Pr2Cr3Co14 (R-3m)

The starting structure is Materials Project mp-1189359.

Method
VASP relaxed the atoms and the lattice in PBE, with PBE PAW potentials (Cr_pv, Co, Pr_3), a 520 eV cutoff, Gaussian smearing of 0.1 eV and 4×4×4 k-points along the computed cell's own vectors. The spins are collinear and spin–orbit coupling is left out, so no moment has an orbital part. An atom's moment is the part within a sphere round it, so the atoms' moments needn't add up to the cell's. In a test, such moments on V to Ni lay typically 0.2 to 0.4 μB from measured ordered moments.

Computing times, on virtual CPUs of a shared server
Method | k-points | Work | Runs | Total CPU time
PBE (VASP) | 4×4×4 | 1 cell of 19 atoms, relaxed | 2 | 57 min
A total includes any relaxation, mostly from another method's geometry, and further runs for band edges, spin states, other properties or references, whose cells and meshes can differ.

The 4f electrons of Pr are frozen in the core, as in Pr³⁺, so no computed moment includes theirs. By Hund's rules the free ion has 3.2 μB, from spin and orbit together, and a crystal's field can lower that. The PBE formation energy is against the pure elements, each relaxed by the same method, and has no fitted corrections. In a test on known compounds, such values lay typically 0.05 eV per atom from measured enthalpies, and over 0.18 in one case of ten.

Results
Net spin moment of the 19-atom cell, without the 4f electrons of Pr: PBE gives 12.27 μB
Formation energy: PBE gives 0.036 eV/atom
Volume: PBE gives 12.98 Å³ per atom

In PBE the state given has antiparallel spins that don't cancel, and no gap or one of under 0.1 eV. Its spins started with sizes of 3 μB on Cr and 2.5 μB on Co. The crystal was relaxed from a start with parallel spins. No other order was tried, so the true one is left open. The relaxation kept the symmetry of the atoms and their starting spins. Any distortions of under 0.02 Å were then averaged out.

As the formation energy is positive, the crystal is unstable against its elements in this method.

Structure
The crystal is trigonal (R-3m). Its 19-atom cell in fractional coordinates:
a, b, c = 6.31, 6.31, 6.31 Å; α, β, γ = 83.46°, 83.46°, 83.46°
Cr 0 0 0.5
Cr 0 0.5 0
Cr 0.5 0 0
Co 0.2834 0.7166 0
Co 0.7166 0 0.2834
Co 0 0.2834 0.7166
Co 0.2834 0 0.7166
Co 0 0.7166 0.2834
Co 0.7166 0.2834 0
Co 0.3406 0.3406 0.8632
Co 0.3406 0.8632 0.3406
Co 0.8632 0.3406 0.3406
Co 0.6594 0.6594 0.1368
Co 0.6594 0.1368 0.6594
Co 0.1368 0.6594 0.6594
Co 0.9031 0.9031 0.9031
Co 0.0969 0.0969 0.0969
Pr 0.6478 0.6478 0.6478
Pr 0.3522 0.3522 0.3522

Spin moments in μB, without the 4f electrons of Pr, in the same order of atoms:
PBE: −0.80 −0.80 −0.80 1.09 1.09 1.09 1.09 1.09 1.09 1.04 1.04 1.04 1.04 1.04 1.04 1.32 1.32 −0.12 −0.12